Relaxed structures: V5Ru6Si

Films of V5Ru6Si with (010) faces were cut to different thicknesses. Each has the bulk's composition, and bare surfaces. Indices refer to the conventional cell of the ordered crystal (Cmmm). The in-plane lattice was held at the bulk's, and all atoms relaxed.

V5Ru6Si (Cmmm), relaxed in PBEsol:
{"group": "Cmmm", "cell": {"a": 4.164, "b": 12.682, "c": 5.885}, "sites": [["Ru", "4l", 0, 0.5, 0.2575], ["Ru", "8n", 0, 0.1597, 0.2529], ["Si", "2d", 0, 0, 0.5], ["V", "2a", 0, 0, 0], ["V", "4i", 0, 0.3301, 0], ["V", "4j", 0, 0.3266, 0.5]]}

The (010) surface of V5Ru6Si (Cmmm), 6.3 Å film, relaxed in r2SCAN:
12
Lattice="5.9266 0 0 0 4.1768 0 0 0 17.397" pbc="T T F"
V 0 0 6.5
V 2.963 0 6.586
Ru 1.485 2.088 6.733
Ru 4.441 2.088 6.733
Ru 1.479 0 8.698
Ru 4.448 0 8.698
V 0 2.088 8.698
Si 2.963 2.088 8.698
Ru 1.485 2.088 10.664
Ru 4.441 2.088 10.664
V 2.963 0 10.811
V 0 0 10.897

The (010) surface of V5Ru6Si (Cmmm), 6.3 Å film, relaxed in PBEsol:
12
Lattice="5.8849 0 0 0 4.1637 0 0 0 17.397" pbc="T T F"
V 0 0 6.54
V 2.942 0 6.605
Ru 1.479 2.082 6.731
Ru 4.405 2.082 6.731
Ru 1.475 0 8.698
Ru 4.41 0 8.698
V 0 2.082 8.698
Si 2.942 2.082 8.698
Ru 1.479 2.082 10.666
Ru 4.405 2.082 10.666
V 2.942 0 10.792
V 0 0 10.857

The (010) surface of V5Ru6Si (Cmmm), 12.7 Å film, relaxed in r2SCAN:
24
Lattice="5.9266 0 0 0 4.1768 0 0 0 23.7368" pbc="T T F"
V 0 0 6.457
V 2.963 0 6.549
Ru 1.489 2.088 6.726
Ru 4.438 2.088 6.726
V 0 2.088 8.616
Ru 1.496 0 8.692
Ru 4.431 0 8.692
Si 2.963 2.088 8.673
Ru 1.493 2.088 10.749
Ru 4.434 2.088 10.749
V 0 0 10.836
V 2.963 0 10.859
V 0 2.088 12.901
V 2.963 2.088 12.878
Ru 1.493 0 12.988
Ru 4.434 0 12.988
Ru 1.496 2.088 15.045
Ru 4.431 2.088 15.045
V 0 0 15.121
Si 2.963 0 15.064
Ru 1.489 0 17.011
Ru 4.438 0 17.011
V 2.963 2.088 17.188
V 0 2.088 17.28

The (010) surface of V5Ru6Si (Cmmm), 12.7 Å film, relaxed in PBEsol:
24
Lattice="5.8849 0 0 0 4.1637 0 0 0 23.7368" pbc="T T F"
V 0 0 6.511
V 2.942 0 6.566
Ru 1.484 2.082 6.734
Ru 4.401 2.082 6.734
V 0 2.082 8.628
Ru 1.49 0 8.705
Ru 4.395 0 8.705
Si 2.942 2.082 8.684
Ru 1.48 2.082 10.74
Ru 4.404 2.082 10.74
V 0 0 10.841
V 2.942 0 10.895
V 2.942 2.082 12.842
V 0 2.082 12.896
Ru 1.48 0 12.996
Ru 4.404 0 12.996
Ru 1.49 2.082 15.031
Ru 4.395 2.082 15.031
V 0 0 15.109
Si 2.942 0 15.053
Ru 1.484 0 17.002
Ru 4.401 0 17.002
V 0 2.082 17.226
V 2.942 2.082 17.171

The (010) surface of V5Ru6Si (Cmmm), 19.0 Å film, relaxed in r2SCAN:
36
Lattice="5.9266 0 0 0 4.1768 0 0 0 30.0766" pbc="T T F"
V 0 0 6.442
V 2.963 0 6.544
Ru 1.487 2.088 6.721
Ru 4.439 2.088 6.721
V 0 2.088 8.608
Ru 1.495 0 8.688
Ru 4.432 0 8.688
Si 2.963 2.088 8.665
Ru 1.491 2.088 10.74
Ru 4.436 2.088 10.74
V 2.963 0 10.831
V 0 0 10.854
V 2.963 2.088 12.833
V 0 2.088 12.911
Ru 1.509 0 12.998
Ru 4.418 0 12.998
V 0 0 15.038
Si 2.963 0 15.038
Ru 1.535 2.088 15.038
Ru 4.392 2.088 15.038
Ru 1.509 0 17.078
Ru 4.418 0 17.078
V 0 2.088 17.165
V 2.963 2.088 17.243
V 0 0 19.223
V 2.963 0 19.246
Ru 1.491 2.088 19.337
Ru 4.436 2.088 19.337
Ru 1.495 0 21.389
Ru 4.432 0 21.389
Si 2.963 2.088 21.412
V 0 2.088 21.469
Ru 1.487 2.088 23.356
Ru 4.439 2.088 23.356
V 2.963 0 23.533
V 0 0 23.635

The (010) surface of V5Ru6Si (Cmmm), 19.0 Å film, relaxed in PBEsol:
36
Lattice="5.8849 0 0 0 4.1637 0 0 0 30.0766" pbc="T T F"
V 0 0 6.502
V 2.942 0 6.567
Ru 1.483 2.082 6.739
Ru 4.402 2.082 6.739
V 0 2.082 8.627
Ru 1.489 0 8.711
Ru 4.396 0 8.711
Si 2.942 2.082 8.685
Ru 1.477 2.082 10.741
Ru 4.408 2.082 10.741
V 0 0 10.864
V 2.942 0 10.876
V 2.942 2.082 12.817
V 0 2.082 12.917
Ru 1.493 0 13.011
Ru 4.392 0 13.011
V 0 0 15.038
Si 2.942 0 15.038
Ru 1.522 2.082 15.038
Ru 4.363 2.082 15.038
Ru 1.493 0 17.066
Ru 4.392 0 17.066
V 0 2.082 17.16
V 2.942 2.082 17.259
V 0 0 19.213
V 2.942 0 19.201
Ru 1.477 2.082 19.336
Ru 4.408 2.082 19.336
Ru 1.489 0 21.366
Ru 4.396 0 21.366
V 0 2.082 21.45
Si 2.942 2.082 21.391
Ru 1.483 2.082 23.338
Ru 4.402 2.082 23.338
V 2.942 0 23.51
V 0 0 23.574
